Relaxed structures: ScFeAl

One point defect at a time was put into ScFeAl: Sc-on-Al antisite (next to 2 Al, 4 Fe and 6 Sc); Sc vacancy (next to 5 Al, 7 Fe and 4 Sc). The perfect cell has 36 atoms. Its lattice was held, and the atoms relaxed.

A neutral Sc-on-Al antisite (next to 2 Al, 4 Fe and 6 Sc) in ScFeAl (Amm2), 36-atom cell, spin-polarized, relaxed in r2SCAN:
36
Lattice="8.4319 0 0 0 0 8.8677 0 -7.8021 -4.4338" pbc="T T T"
Fe 8.391 -6.345 -2.282
Al 4.245 -6.47 -0.717
Al 4.227 -3.915 -0.73
Sc 1.468 -5.165 0.011
Sc 6.929 -5.193 0.007
Fe 8.431 -2.615 0.014
Fe 4.227 -5.178 1.442
Sc 2.583 -2.653 1.421
Sc 5.877 -2.604 1.448
Fe 4.279 0 1.439
Fe 8.429 -6.58 2.181
Fe 8.431 -3.842 2.164
Fe 8.391 -1.457 2.151
Sc 1.935 0 2.833
Al 2.019 -5.202 2.871
Al 6.421 -5.208 2.875
Al 6.435 0 2.897
Al 4.223 -6.521 3.7
Al 4.227 -3.888 3.704
Al 4.245 -1.332 3.717
Fe 8.431 -5.187 4.447
Sc 1.468 -2.637 4.445
Sc 6.929 -2.609 4.441
Fe 8.38 0 4.524
Sc 5.877 -5.198 5.881
Sc 2.583 -5.149 5.855
Fe 4.227 -2.624 5.876
Sc 2.566 0 5.911
Sc 5.869 0 5.895
Fe 8.431 -3.96 6.598
Fe 8.429 -1.222 6.615
Al 2.019 -2.6 7.305
Al 6.421 -2.594 7.309
Al 4.223 -1.281 8.134
Sc 1.493 0 8.782
Sc 6.961 0 8.864

A neutral Sc-on-Al antisite (next to 2 Al, 4 Fe and 6 Sc) in ScFeAl (Amm2), 36-atom cell, spin-polarized, relaxed in PBEsol:
36
Lattice="8.2419 0 0 0 0 8.7126 0 -7.6977 -4.3563" pbc="T T T"
Fe 8.171 -6.217 -2.286
Al 4.13 -6.39 -0.686
Al 4.141 -3.87 -0.696
Al 4.133 -1.259 -0.698
Sc 1.412 -5.083 0.017
Sc 6.803 -5.128 0.01
Fe 0.013 -2.576 0
Fe 4.144 -5.105 1.442
Sc 2.517 -2.605 1.406
Sc 5.769 -2.565 1.434
Fe 4.103 0 1.452
Fe 0.012 -6.5 2.112
Fe 0.013 -3.773 2.102
Fe 8.171 -1.48 2.07
Al 1.965 -5.133 2.803
Al 6.311 -5.137 2.812
Sc 1.783 0 2.785
Al 6.326 0 2.822
Al 4.133 -6.439 3.659
Al 4.141 -3.828 3.66
Al 4.13 -1.308 3.67
Fe 0.013 -5.122 4.356
Sc 1.412 -2.615 4.373
Sc 6.803 -2.569 4.366
Fe 8.172 0 4.479
Sc 2.517 -5.092 5.763
Sc 5.769 -5.132 5.79
Fe 4.144 -2.592 5.798
Sc 2.5 0 5.807
Sc 5.765 0 5.794
Fe 0.013 -3.925 6.459
Fe 0.012 -1.198 6.468
Al 1.965 -2.565 7.159
Al 6.311 -2.56 7.168
Sc 1.436 0 8.629
Sc 6.839 0 8.704

A neutral Sc vacancy (next to 5 Al, 7 Fe and 4 Sc) in ScFeAl (Amm2), 36-atom cell, spin-polarized, relaxed in r2SCAN:
35
Lattice="8.4319 0 0 0 0 8.8677 0 -7.8021 -4.4338" pbc="T T T"
Fe 8.409 -6.362 -2.21
Al 4.194 -6.491 -0.702
Al 4.194 -3.923 -0.72
Sc 1.492 -5.204 -0.004
Sc 6.922 -5.2 0.005
Fe 8.398 -2.681 0.002
Sc 2.472 -2.466 1.365
Sc 5.881 -2.543 1.422
Fe 4.196 -5.201 1.456
Fe 4.225 0 1.46
Fe 8.406 -6.535 2.1
Fe 8.41 -3.831 2.148
Fe 8.409 -1.44 2.224
Al 2.001 -5.149 2.838
Al 6.401 -5.194 2.863
Al 1.978 0 2.904
Al 6.423 0 2.882
Al 4.242 -6.527 3.7
Al 4.194 -3.879 3.714
Al 4.194 -1.311 3.732
Fe 8.398 -5.121 4.436
Sc 1.492 -2.598 4.43
Sc 6.922 -2.602 4.439
Fe 8.419 0 4.468
Sc 2.472 -5.336 5.798
Sc 5.881 -5.259 5.856
Fe 4.196 -2.601 5.89
Sc 5.889 0 5.945
Sc 2.488 0 6.038
Fe 8.406 -1.267 6.533
Fe 8.41 -3.971 6.582
Al 2.001 -2.653 7.272
Al 6.401 -2.608 7.297
Al 4.242 -1.275 8.134
Sc 7.6 0 8.86

A neutral Sc vacancy (next to 5 Al, 7 Fe and 4 Sc) in ScFeAl (Amm2), 36-atom cell, spin-polarized, relaxed in PBEsol:
35
Lattice="8.2419 0 0 0 0 8.7126 0 -7.6977 -4.3563" pbc="T T T"
Fe 8.204 -6.195 -2.139
Al 4.081 -6.402 -0.688
Al 4.089 -3.872 -0.684
Al 4.119 -1.254 -0.676
Sc 1.417 -5.147 -0.009
Sc 6.759 -5.144 0.006
Fe 8.216 -2.704 0.021
Sc 7.823 0 0.02
Sc 2.4 -2.467 1.358
Sc 5.76 -2.513 1.398
Fe 4.096 -5.177 1.455
Fe 4.119 0 1.487
Fe 8.217 -6.472 1.994
Fe 8.209 -3.772 2.085
Fe 8.204 -1.503 2.218
Al 1.862 0 2.725
Al 6.31 0 2.743
Al 1.902 -5.102 2.791
Al 6.288 -5.134 2.815
Al 4.119 -6.444 3.68
Al 4.089 -3.826 3.672
Al 4.081 -1.295 3.669
Sc 1.417 -2.551 4.347
Fe 8.216 -4.994 4.377
Sc 6.759 -2.554 4.362
Fe 8.213 0 4.375
Sc 2.4 -5.231 5.714
Sc 5.76 -5.184 5.754
Fe 4.096 -2.521 5.812
Sc 2.418 0 5.918
Sc 5.755 0 5.871
Fe 8.209 -3.925 6.441
Fe 8.217 -1.226 6.351
Al 1.902 -2.596 7.147
Al 6.288 -2.563 7.171
